Relaxed structures: Zr3S3Se2Te

Sheets with different numbers of (001) layers were taken from layered Zr3S3Se2Te, stacked as in the bulk. Indices refer to the conventional cell of the ordered crystal (Cm). Each sheet stands free in vacuum, and its atoms and in-plane lattice relaxed.

Zr3S3Se2Te (Cm), relaxed in HSE06+D3 (VASP):
{"group": "Cm", "cell": {"a": 19.432, "b": 3.75, "c": 6.397, "beta": 92.47}, "sites": [["S", "2a", 0.106, 0, 0.7833], ["S", "2a", 0.2257, 0, 0.2113], ["S", "2a", 0.4441, 0, 0.7876], ["Se", "2a", 0.0598, 0.5, 0.2564], ["Se", "2a", 0.391, 0.5, 0.2492], ["Te", "2a", 0.2733, 0.5, 0.7054], ["Zr", "2a", 0.0007, 0, 0.0019], ["Zr", "2a", 0.1646, 0.5, 0.0024], ["Zr", "2a", 0.3347, 0, 0.0024]]}

Zr3S3Se2Te (Cm), relaxed in rev-vdW-DF2 (Quantum ESPRESSO):
{"group": "Cm", "cell": {"a": 19.403, "b": 3.724, "c": 6.244, "beta": 92.29}, "sites": [["S", "2a", 0.0562, 0.5, 0.2239], ["S", "2a", 0.2744, 0.5, 0.7791], ["S", "2a", 0.3936, 0.5, 0.2278], ["Se", "2a", 0.1084, 0, 0.7387], ["Se", "2a", 0.4407, 0, 0.7328], ["Te", "2a", 0.2268, 0, 0.3051], ["Zr", "2a", 0.1649, 0.5, 0.9952], ["Zr", "2a", 0.3359, 0, 0.9961], ["Zr", "2a", 0.4991, 0.5, 0.0012]]}

A sheet of Zr3S3Se2Te (Cm), 1 layer, relaxed in HSE06+D3 (VASP):
9
Lattice="9.9156 -0.0099 0 -0.7076 3.6886 0 0 0 16.5746" pbc="T T F"
Se 0.725 2.051 6.526
Se 7.043 3.263 6.586
S 4.266 0.818 6.82
Zr 0.013 0.002 8.149
Zr 6.398 1.227 8.163
Zr 2.799 2.449 8.15
S 2.085 0.4 9.544
S 8.555 1.641 9.517
Te 4.949 2.862 10.076

A sheet of Zr3S3Se2Te (Cm), 1 layer, relaxed in rev-vdW-DF2 (Quantum ESPRESSO):
9
Lattice="9.898 0.0007 0 -0.7025 3.6617 0 0 0 16.5746" pbc="T T F"
Se 0.719 2.036 6.506
Se 7.048 3.25 6.557
S 4.263 0.818 6.793
Zr 6.392 1.226 8.148
Zr 2.789 2.433 8.138
Zr 0.016 0.003 8.17
S 8.529 1.636 9.547
S 2.089 0.401 9.569
Te 4.936 2.845 10.102

A sheet of Zr3S3Se2Te (Cm), 1 layer, relaxed in r2SCAN+D3(BJ) (VASP):
9
Lattice="9.9469 -0.0095 0 -0.7097 3.6995 0 0 0 16.5746" pbc="T T F"
Se 0.729 2.058 6.522
Se 7.064 3.273 6.583
S 4.279 0.821 6.82
Zr 0.014 0.003 8.148
Zr 6.42 1.232 8.16
Zr 2.807 2.456 8.152
S 2.089 0.401 9.547
S 8.582 1.647 9.516
Te 4.963 2.87 10.082

A sheet of Zr3S3Se2Te (Cm), 2 layers, relaxed in HSE06+D3 (VASP):
18
Lattice="9.9062 -0.0103 0 -0.7071 3.6858 0 0 0 22.794" pbc="T T F"
Se 0.689 2.043 6.431
Se 7.027 3.259 6.475
S 4.235 0.812 6.702
Zr 6.367 1.222 8.044
Zr 2.771 2.442 8.036
Zr 9.188 3.673 8.064
S 2.067 0.397 9.443
S 8.514 1.633 9.428
Te 4.92 2.855 9.945
Se 0.991 2.101 12.845
Se 7.291 3.309 12.909
S 4.519 0.867 13.157
Zr 0.272 0.052 14.46
Zr 6.653 1.276 14.494
Zr 3.053 2.496 14.488
S 8.812 1.691 15.836
S 2.334 0.448 15.874
Te 5.205 2.909 16.407

A sheet of Zr3S3Se2Te (Cm), 2 layers, relaxed in rev-vdW-DF2 (Quantum ESPRESSO):
18
Lattice="9.8875 -0.0001 0 -0.702 3.6594 0 0 0 22.794" pbc="T T F"
Se 0.703 2.032 6.509
Se 7.063 3.252 6.539
S 4.255 0.816 6.763
Zr 6.388 1.226 8.118
Zr 2.787 2.432 8.112
Zr 0.018 0.004 8.19
S 2.1 0.403 9.569
S 8.51 1.633 9.566
Te 4.931 2.843 10.052
Se 0.964 2.082 12.718
Se 7.263 3.29 12.783
S 4.491 0.862 13.038
Zr 0.249 0.048 14.377
Zr 6.622 1.27 14.394
Zr 3.014 2.475 14.386
S 2.308 0.443 15.807
S 8.766 1.682 15.77
Te 5.164 2.888 16.348

A sheet of Zr3S3Se2Te (Cm), 2 layers, relaxed in r2SCAN+D3(BJ) (VASP):
18
Lattice="9.9357 -0.0098 0 -0.709 3.6958 0 0 0 22.794" pbc="T T F"
Se 0.694 2.049 6.519
Se 7.067 3.272 6.555
S 4.256 0.816 6.778
Zr 6.399 1.228 8.117
Zr 2.787 2.451 8.113
Zr 0 0 8.163
S 2.087 0.4 9.534
S 8.544 1.639 9.525
Te 4.942 2.864 10.019
Se 0.988 2.105 12.75
Se 7.301 3.317 12.822
S 4.523 0.868 13.078
Zr 0.265 0.051 14.368
Zr 6.666 1.279 14.412
Zr 3.049 2.501 14.408
S 8.833 1.695 15.749
S 2.327 0.446 15.794
Te 5.21 2.915 16.333
